Relaxed structures: HfSnGe2O8

One point defect at a time was put into HfSnGe2O8: O vacancy (next to 1 Ge, 1 Hf and 1 Sn); O vacancy (next to 2 Ge and 1 Sn). The perfect cell has 36 atoms. Its lattice was held, and the atoms relaxed.

A neutral O vacancy (next to 1 Ge, 1 Hf and 1 Sn) in HfSnGe2O8 (C2/m), 36-atom cell, relaxed in HSE06:
35
Lattice="-4.5751 -3.0415 4.5728 4.652 -3.0415 4.6495 0.0384 6.0829 4.6112" pbc="T T T"
Hf -0.025 -0.01 0.04
O -1.386 -0.058 3.155
O 0.971 1.474 3.708
Sn 0.28 -2.844 4.361
Sn 0.028 3.024 4.608
Hf -0.065 -0.058 4.736
O -0.961 4.521 5.547
O -0.947 1.512 5.599
O -1.039 -1.497 5.71
O 3.718 -1.522 5.657
O 1.563 -3.077 6.106
O 1.538 -0.059 6.059
O -3.174 0.023 6.082
O 1.537 3.103 6.051
O -3.16 -3.138 6.157
Ge 2.376 -1.573 6.948
Ge -2.303 1.538 6.926
Ge 2.402 1.495 6.884
Ge -2.268 4.53 6.909
Ge -2.312 -1.51 6.973
O -1.446 3.021 7.738
O 3.213 3.117 7.741
O -1.462 -3.122 7.839
O -1.466 0.032 7.799
O 3.232 -0.02 7.79
O -3.627 1.524 8.231
O 1.094 1.504 8.158
O 1.038 -4.573 8.305
O 1.043 -1.54 8.259
Sn 0.076 -3.044 9.234
Hf 0.1 0.054 9.17
O -0.894 -1.498 10.147
O -0.743 1.675 10.059
O 1.498 -0.006 10.703
Ge -2.001 1.558 11.314

A neutral O vacancy (next to 1 Ge, 1 Hf and 1 Sn) in HfSnGe2O8 (C2/m), 36-atom cell, relaxed in PBEsol:
35
Lattice="-4.5919 -3.0531 4.5914 4.6604 -3.0531 4.6598 0.0343 6.1062 4.6256" pbc="T T T"
Hf -0.031 -0.009 0.044
O -1.386 -0.066 3.17
O 0.967 1.469 3.723
Sn 0.295 -2.845 4.359
Sn 0.027 3.038 4.617
Hf -0.071 -0.051 4.756
O -0.953 1.507 5.615
O -0.974 4.546 5.557
O -1.037 -1.495 5.723
O 3.727 -1.535 5.672
O 1.55 -3.089 6.125
O 1.539 -0.067 6.062
O -3.192 0.023 6.108
O 1.528 3.112 6.073
O -3.182 -3.146 6.174
Ge 2.403 1.498 6.902
Ge -2.282 4.545 6.933
Ge 2.375 -1.58 6.969
Ge -2.324 -1.518 6.996
Ge -2.316 1.544 6.952
O -1.479 0.032 7.834
O 3.239 -0.021 7.807
O -1.446 3.032 7.765
O 3.215 3.124 7.772
O -1.479 -3.131 7.871
O 1.084 1.492 8.18
O 1.033 -4.604 8.335
O 1.039 -1.529 8.289
O -3.645 1.546 8.264
Hf 0.083 0.061 9.206
Sn 0.072 -3.054 9.26
O -0.751 1.681 10.091
O -0.904 -1.494 10.174
O 1.489 -0.006 10.73
Ge -2.02 1.564 11.354

A neutral O vacancy (next to 1 Ge, 1 Hf and 1 Sn) in HfSnGe2O8 (C2/m), 36-atom cell, relaxed in r2SCAN:
35
Lattice="-4.5741 -3.0475 4.5727 4.6552 -3.0475 4.6537 0.0405 6.0949 4.6132" pbc="T T T"
Hf -0.026 -0.01 0.04
O -1.385 -0.06 3.156
O 0.974 1.476 3.708
Sn 0.286 -2.842 4.361
Sn 0.03 3.031 4.609
Hf -0.057 -0.055 4.732
O -0.963 4.534 5.548
O -0.944 1.509 5.601
O -1.03 -1.502 5.706
O 3.72 -1.528 5.663
O 1.556 -3.082 6.109
O 1.542 -0.061 6.056
O -3.171 0.022 6.082
O 1.537 3.106 6.053
O -3.162 -3.141 6.155
Ge -2.298 1.54 6.929
Ge 2.405 1.496 6.89
Ge -2.267 4.538 6.91
Ge 2.378 -1.576 6.952
Ge -2.307 -1.514 6.972
O -1.436 3.027 7.744
O 3.221 3.119 7.749
O -1.46 -3.127 7.845
O -1.46 0.03 7.804
O 3.238 -0.02 7.795
O -3.622 1.532 8.233
O 1.096 1.503 8.163
O 1.044 -4.586 8.309
O 1.048 -1.535 8.264
Sn 0.082 -3.049 9.237
Hf 0.099 0.059 9.181
O -0.743 1.679 10.068
O -0.89 -1.499 10.152
O 1.503 -0.007 10.707
Ge -2.003 1.56 11.325

A neutral O vacancy (next to 2 Ge and 1 Sn) in HfSnGe2O8 (C2/m), 36-atom cell, relaxed in HSE06:
35
Lattice="-4.5751 -3.0415 4.5728 4.652 -3.0415 4.6495 0.0384 6.0829 4.6112" pbc="T T T"
Hf -0.002 0.009 0.013
O -1.417 0.025 3.138
O 0.965 -1.57 3.603
O 1.003 1.497 3.658
Hf 0.093 -0.087 4.645
Sn 0.052 3.013 4.615
O -0.957 -1.565 5.546
O 3.738 -1.496 5.628
O -0.893 1.507 5.625
O -0.895 4.549 5.63
O 1.494 -2.909 6.039
O -3.11 -0.024 6.044
O -3.084 -3.057 6.053
O 1.551 0.01 6.115
O 1.508 3.018 6.071
Ge 2.239 -4.324 6.808
Ge -2.217 -1.578 6.916
Ge 2.367 -1.502 6.943
Ge -2.259 1.383 6.874
Ge 2.359 4.54 6.937
Ge 2.376 1.528 6.963
O -1.406 -3.067 7.805
O -1.362 -0.058 7.758
O 3.234 0.011 7.839
O 3.241 3.041 7.778
O 1.099 -4.554 8.271
O 1.073 -1.501 8.323
O -3.517 1.517 8.252
O 1.059 1.541 8.285
Sn -0.456 3.013 8.7
Sn 0.079 -3.02 9.219
Hf 0.146 0.053 9.305
O -0.842 -1.511 10.229
O -0.88 1.537 10.21
O 1.66 0.035 10.82

A neutral O vacancy (next to 2 Ge and 1 Sn) in HfSnGe2O8 (C2/m), 36-atom cell, relaxed in PBEsol:
35
Lattice="-4.5919 -3.0531 4.5914 4.6604 -3.0531 4.6598 0.0343 6.1062 4.6256" pbc="T T T"
Hf -0.002 0.008 0.015
O -1.427 0.028 3.151
O 0.969 -1.565 3.621
O 1.002 1.492 3.673
Sn 0.049 3.026 4.624
Hf 0.082 -0.087 4.653
O -0.96 -1.558 5.567
O 3.739 -1.515 5.638
O -0.895 1.503 5.638
O -0.897 4.575 5.651
O 1.463 -2.924 6.047
O -3.099 -3.067 6.068
O -3.13 -0.026 6.077
O 1.542 0.009 6.122
O 1.5 3.03 6.094
Ge 2.232 -4.34 6.823
Ge -2.229 -1.582 6.942
Ge -2.263 1.393 6.902
Ge 2.358 -1.509 6.957
Ge 2.376 1.533 6.979
Ge 2.361 4.558 6.957
O -1.411 -3.081 7.829
O -1.364 -0.059 7.796
O 3.249 3.051 7.804
O 3.238 0.011 7.852
O 1.098 -4.587 8.303
O -3.53 1.538 8.288
O 1.058 1.536 8.316
O 1.068 -1.498 8.352
Sn -0.462 3.024 8.73
Sn 0.074 -3.033 9.25
Hf 0.14 0.054 9.335
O -0.886 1.533 10.244
O -0.852 -1.507 10.256
O 1.653 0.034 10.843

A neutral O vacancy (next to 2 Ge and 1 Sn) in HfSnGe2O8 (C2/m), 36-atom cell, relaxed in r2SCAN:
35
Lattice="-4.5741 -3.0475 4.5727 4.6552 -3.0475 4.6537 0.0405 6.0949 4.6132" pbc="T T T"
Hf -0.003 0.009 0.015
O -1.421 0.028 3.135
O 0.969 -1.572 3.607
O 1.006 1.496 3.658
Hf 0.089 -0.086 4.641
Sn 0.054 3.019 4.614
O -0.954 -1.566 5.549
O 3.737 -1.503 5.633
O -0.891 1.506 5.622
O -0.894 4.56 5.635
O 1.479 -2.917 6.033
O -3.083 -3.063 6.052
O -3.107 -0.02 6.052
O 1.547 0.01 6.112
O 1.509 3.024 6.075
Ge 2.234 -4.331 6.805
Ge -2.213 -1.58 6.92
Ge 2.364 -1.503 6.942
Ge -2.244 1.392 6.887
Ge 2.366 4.55 6.943
Ge 2.38 1.531 6.965
O -1.398 -3.074 7.809
O -1.352 -0.064 7.768
O 3.239 0.012 7.84
O 3.248 3.047 7.787
O 1.107 -4.568 8.277
O 1.079 -1.501 8.324
O -3.515 1.524 8.256
O 1.068 1.54 8.292
Sn -0.446 3.015 8.709
Sn 0.089 -3.026 9.227
Hf 0.154 0.05 9.312
O -0.838 -1.511 10.233
O -0.871 1.536 10.218
O 1.662 0.037 10.82
